Relaxed structures: EuMg2Bi2

Films of EuMg2Bi2 with (0001) faces were cut to different thicknesses. Each has the bulk's composition, and bare surfaces. The in-plane lattice was held at the bulk's, and all atoms relaxed.

EuMg2Bi2 (P-3m1), spin-polarized, relaxed in PBEsol (VASP):
{"group": "P-3m1", "cell": {"a": 4.766, "c": 7.643}, "sites": [["Bi", "2d", "1/3", "2/3", 0.7578], ["Eu", "1a", 0, 0, 0], ["Mg", "2d", "1/3", "2/3", 0.3692]]}

The (0001) surface of EuMg2Bi2 (P-3m1), 7.6 Å film, spin-polarized, relaxed in PBEsol (VASP):
5
Lattice="4.7659 0 0 -2.3829 4.1274 0 0 0 18.644" pbc="T T F"
Mg 0 2.752 6.761
Bi 2.383 1.376 7.37
Eu 0 0 9.322
Bi 0 2.752 11.274
Mg 2.383 1.376 11.883

The (0001) surface of EuMg2Bi2 (P-3m1), 15.3 Å film, spin-polarized, relaxed in PBEsol (VASP):
10
Lattice="4.7659 0 0 -2.3829 4.1274 0 0 0 26.2874" pbc="T T F"
Mg 0 2.752 6.75
Bi 2.383 1.376 7.355
Eu 0 0 9.318
Bi 0 2.752 11.169
Mg 2.383 1.376 12.143
Mg 0 2.752 14.145
Bi 2.383 1.376 15.118
Eu 0 0 16.969
Bi 0 2.752 18.933
Mg 2.383 1.376 19.537
